Crystal record: Ti4IrPt3Ge4 (P-43m)

This crystal was modelled from TiPtGe (F-43m) by replacing 25% of the Pt by Ir in an ordered pattern.

Method
VASP relaxed the cell in r2SCAN, with PBE PAW potentials (Ti_sv, Ge_d, Ir, Pt), a 500 eV cutoff, Gaussian smearing of 0.1 eV. A copy was also relaxed with PBEsol (Quantum ESPRESSO).

Computing times, on virtual CPUs of a shared Intel Xeon server
Method | k-points | One run
r2SCAN (VASP) | 5×5×5 | not given
PBEsol (Quantum ESPRESSO) | 5×5×5 | 94 s on 6 CPUs
MN12-L (VASP) | 5×5×5 | not given
HSE06 (VASP) | 6×6×6 | not given
One run is the wall time to compute the 12-atom cell from scratch, at fixed geometry with those k-points, plus any analysis of its bands, orbitals and charges, which differs between methods. HSE06 (VASP) takes its exact exchange from every second k-point along each axis.

The thermal expansion is from quasi-harmonic theory to first order, for the perfect crystal. Against 74 measured crystals, r2SCAN's mean coefficient was typically 10% off, and one time in ten 30% or more. PBEsol's was no worse, at 9% and 21%. The phonons were computed in supercells, with k-meshes of their own and a smearing of 0.3 eV. The learned potential's expansion is only a rough guide: typically 10% off PBEsol's, and at times a third or more. A metal's electrons add a small part, which the learned potential leaves out. The heat capacity is that of harmonic phonons and any free electrons at the static lattice, with the work of expansion. Against 65 measured crystals, the heat capacity in r2SCAN or PBEsol was typically 1.5% off, and one time in ten 5% or more.

Structure
{"space_group": "P-43m (No. 215)", "abc_angstrom": [5.947, 5.947, 5.947], "angles": [90, 90, 90], "sites": [["Ti", "4e", 0.2521, 0.2521, 0.7479], ["Ge", "4e", 0.2527, 0.2527, 0.2527], ["Ir", "1b", 0.5, 0.5, 0.5], ["Pt", "3d", 0, 0, 0.5]]}

Properties
Formation energy (eV/atom): r2SCAN gives −0.931, PBEsol gives −0.834
Volume per atom (Å³): r2SCAN gives 17.53, PBEsol gives 17.22
Mean linear thermal expansion coefficient at 300 K (10⁻⁶/K): r2SCAN gives 7.02
Heat capacity at constant pressure at 300 K (J/(K·mol of atoms)): r2SCAN gives 23.8

It has no band gap in r2SCAN. It has none in HSE06 either.

Stability
At 0 K, r2SCAN finds no imaginary vibration at the zone centre. Its r2SCAN energy of mixing from TiPtGe and TiIrGe in the F-43m structure is −4 meV/atom.